Relaxed structures: Ge2SSe

One point defect at a time was put into a sheet of Ge2SSe: Ge vacancy (next to 1 S and 2 Se); Ge vacancy (next to 2 S and 1 Se); S-on-Se antisite. The perfect cell has 32 atoms. Its lattice was held, and the atoms relaxed.

A sheet of Ge2SSe, relaxed in PBE (GPAW):
32
Lattice="-7.7048 8.5961 0 -7.7048 -8.5961 0 0 0 15.7247" pbc="T T F"
Se -8.668 -6.526 6.601
Ge -10.594 -4.735 6.633
Ge -6.742 -4.735 6.633
Se -12.52 -2.228 6.601
Se -8.668 -2.228 6.601
Se -4.816 -2.228 6.601
Ge -14.447 -0.437 6.633
Ge -10.594 -0.437 6.633
Ge -6.742 -0.437 6.633
Ge -2.889 -0.437 6.633
Se -12.52 2.07 6.601
Se -8.668 2.07 6.601
Se -4.816 2.07 6.601
Ge -10.594 3.861 6.633
Ge -6.742 3.861 6.633
Se -8.668 6.368 6.601
S -10.594 -4.36 9
S -6.742 -4.36 9
S -14.447 -0.062 9
S -10.594 -0.062 9
S -6.742 -0.062 9
S -2.889 -0.062 9
S -10.594 4.236 9
S -6.742 4.236 9
Ge -8.668 -7.02 9.096
Ge -12.52 -2.722 9.096
Ge -8.668 -2.722 9.096
Ge -4.816 -2.722 9.096
Ge -12.52 1.576 9.096
Ge -8.668 1.576 9.096
Ge -4.816 1.576 9.096
Ge -8.668 5.874 9.096

A neutral Ge vacancy (next to 1 S and 2 Se) in a sheet of Ge2SSe, 32-atom cell, relaxed in PBE (GPAW):
31
Lattice="-7.7048 8.5961 0 -7.7048 -8.5961 0 0 0 15.7247" pbc="T T F"
Se -8.784 -6.734 6.453
Se -12.404 1.862 6.453
Ge -10.531 -4.851 6.605
Se -12.465 -2.159 6.558
Se -8.643 -2.151 6.615
Se -4.84 -2.151 6.615
Ge -14.447 -0.365 6.619
Se -8.626 1.98 6.561
Se -4.857 1.98 6.561
Ge -10.657 3.746 6.605
Ge -6.742 3.819 6.613
Se -8.723 6.437 6.558
Ge -6.742 -0.473 6.81
Ge -10.606 -0.326 6.765
Ge -2.877 -0.326 6.765
Ge -8.614 -6.904 8.966
S -10.582 -4.433 8.968
Ge -12.464 -2.74 9.047
S -14.447 -0.019 8.973
Ge -12.574 1.692 8.966
S -10.607 4.163 8.968
S -6.742 4.265 8.955
Ge -8.724 5.856 9.047
S -6.742 -4.302 9.081
S -6.742 -0.075 9.137
S -10.589 0.023 9.105
S -2.894 0.023 9.105
Ge -8.687 1.623 9.122
Ge -4.796 1.623 9.122
Ge -8.563 -2.779 9.155
Ge -4.92 -2.779 9.155

A neutral Ge vacancy (next to 2 S and 1 Se) in a sheet of Ge2SSe, 32-atom cell, relaxed in PBE (GPAW):
31
Lattice="-7.7048 8.5961 0 -7.7048 -8.5961 0 0 0 15.7247" pbc="T T F"
Se -12.52 2.016 6.281
Se -8.633 -2.203 6.433
Se -8.703 6.393 6.433
Se -8.642 -6.525 6.616
Se -4.816 -2.255 6.556
Se -12.52 -2.13 6.593
Ge -6.701 -0.445 6.576
Ge -2.93 -0.445 6.576
Se -8.694 2.071 6.616
Se -4.816 2.162 6.612
Ge -6.677 -4.859 6.742
Ge -10.569 -4.68 6.66
Ge -10.658 3.737 6.742
Ge -6.766 3.916 6.66
Ge -14.446 -0.361 6.823
Ge -10.594 -0.361 6.823
S -6.686 -0.077 8.947
S -2.945 -0.077 8.947
S -6.685 -4.409 9.01
S -10.588 -4.229 9.002
Ge -8.698 -2.546 9.007
S -10.65 4.187 9.01
S -6.748 4.367 9.002
Ge -8.637 6.05 9.007
Ge -4.816 -2.812 9.108
Ge -12.52 -2.613 9.11
S -14.686 -0.291 9.117
S -10.354 -0.291 9.117
Ge -4.816 1.579 9.094
Ge -8.677 -7.123 9.153
Ge -8.658 1.473 9.153

A neutral S-on-Se antisite in a sheet of Ge2SSe, 32-atom cell, relaxed in PBE (GPAW):
32
Lattice="-7.7048 8.5961 0 -7.7048 -8.5961 0 0 0 15.7247" pbc="T T F"
Se -8.635 -6.532 6.598
Ge -10.576 -4.736 6.625
Se -12.52 -2.261 6.587
Se -8.67 -2.223 6.59
Se -4.816 -2.206 6.601
Ge -14.442 -0.45 6.605
Ge -10.598 -0.45 6.605
Ge -6.746 -0.422 6.627
Ge -2.885 -0.422 6.627
Se -8.701 2.064 6.598
Se -4.816 2.076 6.587
Ge -6.76 3.86 6.625
Se -8.666 6.373 6.59
Ge -6.656 -4.791 6.651
Ge -10.68 3.805 6.651
S -12.52 2.123 6.792
S -10.581 -4.37 8.991
S -6.735 -4.339 9.006
S -14.431 -0.068 8.974
S -10.61 -0.068 8.974
S -6.748 -0.049 8.993
S -2.883 -0.049 8.993
S -6.755 4.226 8.991
S -10.601 4.257 9.006
Ge -8.652 -7.021 9.09
Ge -12.52 -2.735 9.081
Ge -8.664 -2.719 9.088
Ge -4.816 -2.693 9.1
Ge -12.52 1.573 9.138
Ge -8.684 1.575 9.09
Ge -4.816 1.591 9.082
Ge -8.671 5.877 9.088
